Relaxed structures: ZnGePAs

In ZnGePAs, one Zn atom in 7 was replaced by Al or Ga. All runs used one cell of 28 atoms, in which the atoms and the lattice relaxed.

Al substituting for Zn in ZnGePAs (R3m), 1 in 7, relaxed in PBE (VASP):
{"group": "R3", "cell": {"a": 10.618, "c": 19.271}, "sites": [["Al", "3a", 0, 0, 0.9958], ["As", "3a", 0, 0, 0.6292], ["As", "9b", 0.0494, 0.2377, 0.2951], ["As", "9b", 0.1417, 0.7148, 0.6286], ["Ge", "3a", 0, 0, 0.5042], ["Ge", "9b", 0.0487, 0.241, 0.17], ["Ge", "9b", 0.1435, 0.7135, 0.5024], ["P", "3a", 0, 0, 0.1227], ["P", "9b", 0.0465, 0.2379, 0.7881], ["P", "9b", 0.143, 0.7133, 0.1224], ["Zn", "9b", 0.0452, 0.2372, 0.6626], ["Zn", "9b", 0.1452, 0.7164, 0.9968]]}

Ga substituting for Zn in ZnGePAs (R3m), 1 in 7, relaxed in PBE (VASP):
{"group": "R3", "cell": {"a": 10.617, "c": 19.282}, "sites": [["As", "3a", 0, 0, 0.6292], ["As", "9b", 0.0498, 0.2378, 0.2949], ["As", "9b", 0.1406, 0.715, 0.6287], ["Ga", "3a", 0, 0, 0.9946], ["Ge", "3a", 0, 0, 0.5042], ["Ge", "9b", 0.0486, 0.2406, 0.1698], ["Ge", "9b", 0.1432, 0.7136, 0.5024], ["P", "3a", 0, 0, 0.1222], ["P", "9b", 0.0466, 0.2379, 0.7884], ["P", "9b", 0.1432, 0.7136, 0.1224], ["Zn", "9b", 0.0447, 0.237, 0.6629], ["Zn", "9b", 0.1461, 0.7168, 0.997]]}
